SbAs3P4 (P1)

SbAs3P4 was built from AsP (Cmc21; itself made from P by substitution) by replacing 25% of the As by Sb in an ordered pattern.

We optimised the atoms and lattice with plane-wave PBE+D3(BJ) in VASP. For comparison we relaxed it with the machine-learned potential PET-MAD-S 1.6+D3(BJ).

Computing times, on virtual CPUs of a shared server
Method | k-points | One run
PBE+D3(BJ) (VASP) | 5×5×5 | 96 s on 1 CPU
PET-MAD-S 1.6+D3(BJ) | n/a | under 1 s on 1 CPU
One run is the wall time to compute the 8-atom cell from scratch, at fixed geometry with those k-points, plus any analysis of its bands, orbitals and charges, which differs between methods.

The formation energy's elemental references include orthorhombic P.

Method | Formation energy (eV/atom) | Volume per atom (Å³) | Bulk modulus (GPa)
PBE+D3(BJ) | 0.085 | 20.49 | 40
PET-MAD-S 1.6+D3(BJ) | 0.057 | 22.54 | 27

It has no band gap in PBE+D3(BJ).

At 0 K, PBE+D3(BJ) finds no imaginary vibration at the zone centre. In PBE+D3(BJ) it is unstable against its elements.

The crystal is triclinic (P1). Its primitive cell in extended XYZ format, in Å:
8
Lattice="3.6531 0.0143 4.1541 -3.6518 0.0263 4.1531 1.8351 -5.4055 -0.023" pbc="T T T"
P -0.004 -3.775 4.389
P 3.665 -3.818 4.432
P 1.779 -1.64 2.272
P 1.886 -1.632 6.412
Sb 3.662 -1.249 3.992
As 0.002 -1.46 3.838
As 1.84 -3.954 1.84
As 1.82 -3.945 5.963

Sb has 3 P at 2.58 to 2.61 Å; As has 3 P at 2.36 to 2.42 Å.